Relaxed structures: MgCdZn2O4

In MgCdZn2O4, one Zn atom in 8 (site 2 of 2) was replaced by Fe or Cu. All runs used one cell of 32 atoms, in which the atoms and the lattice relaxed.

MgCdZn2O4 (Cm), relaxed in PBE (VASP):
{"group": "Cm", "cell": {"a": 12.3, "b": 3.371, "c": 5.872, "beta": 118.16}, "sites": [["Cd", "2a", 0.2521, 0, 0.5838], ["Mg", "2a", 0.2468, 0.5, 0.0814], ["O", "2a", 0.177, 0.5, 0.3201], ["O", "2a", 0.1918, 0, 0.8803], ["O", "2a", 0.4355, 0.5, 0.2742], ["O", "2a", 0.4561, 0, 0.7862], ["Zn", "2a", 0.0066, 0, 0.6696], ["Zn", "2a", 0.4947, 0, 0.1649]]}

Fe substituting for Zn (site 2 of 2) in MgCdZn2O4 (Cm), 1 in 8, spin-polarized, relaxed in PBE (VASP):
32
Lattice="0 -6.7526 0 2.7571 -3.3763 -5.1828 9.5471 3.3763 5.1727" pbc="T T T"
O 2.708 -8.441 -4.084
O 2.695 -5.064 -4.085
Cd 4.65 -8.441 -3.043
Cd 4.635 -5.064 -3.033
O 4.871 -6.759 -1.667
O 4.871 -3.37 -1.667
O 1.559 -6.749 -1.419
O 7.703 -5.064 -1.411
O 1.559 -3.38 -1.419
O 7.721 -1.688 -1.449
Zn 6.669 -6.741 -0.859
Zn 0.515 -5.064 -0.866
Zn 6.669 -3.388 -0.859
Zn 0.526 -1.688 -0.858
Mg 3.343 -6.762 -0.436
Mg 9.5 -5.064 -0.424
Mg 3.343 -3.367 -0.436
Mg 9.517 -1.688 -0.418
O 3.527 -5.064 0.627
O 9.61 -3.377 0.608
O 3.462 -1.688 0.618
O 9.61 0.001 0.608
O 6.058 -3.407 1.125
O 6.058 0.031 1.125
Fe 5.161 -5.064 1.724
Zn 11.313 -3.378 1.703
Zn 5.129 -1.688 1.73
Zn 11.313 0.001 1.703
Cd 8.059 -3.377 2.148
Cd 8.059 0.001 2.148
O 8.244 -1.688 3.505
O 8.256 1.688 3.507

Cu substituting for Zn (site 2 of 2) in MgCdZn2O4 (Cm), 1 in 8, spin-polarized, relaxed in PBE (VASP):
32
Lattice="0 -6.7763 0 2.7082 -3.3882 -5.1687 9.485 3.3882 5.2157" pbc="T T T"
O 2.687 -8.47 -4.073
O 2.65 -5.082 -4.069
Cd 4.657 -8.47 -3.069
Cd 4.581 -5.082 -2.995
O 4.843 -6.802 -1.688
O 4.843 -3.362 -1.688
O 1.548 -6.777 -1.417
O 7.616 -5.082 -1.357
O 1.548 -3.388 -1.417
O 7.667 -1.694 -1.342
Zn 0.517 -5.082 -0.879
Zn 0.53 -1.694 -0.858
Zn 6.616 -6.786 -0.807
Zn 6.616 -3.378 -0.807
Mg 3.342 -6.799 -0.437
Mg 9.401 -5.082 -0.362
Mg 3.342 -3.365 -0.437
Mg 9.431 -1.694 -0.336
O 3.505 -5.082 0.539
O 3.416 -1.694 0.618
O 9.521 -3.398 0.681
O 9.521 0.01 0.681
O 5.987 -3.374 1.145
O 5.987 -0.014 1.145
Cu 5.051 -5.082 1.769
Zn 11.22 -3.398 1.756
Zn 5.079 -1.694 1.763
Zn 11.22 0.01 1.756
Cd 7.931 -3.399 2.202
Cd 7.931 0.011 2.202
O 8.189 -1.694 3.541
O 8.207 1.694 3.556
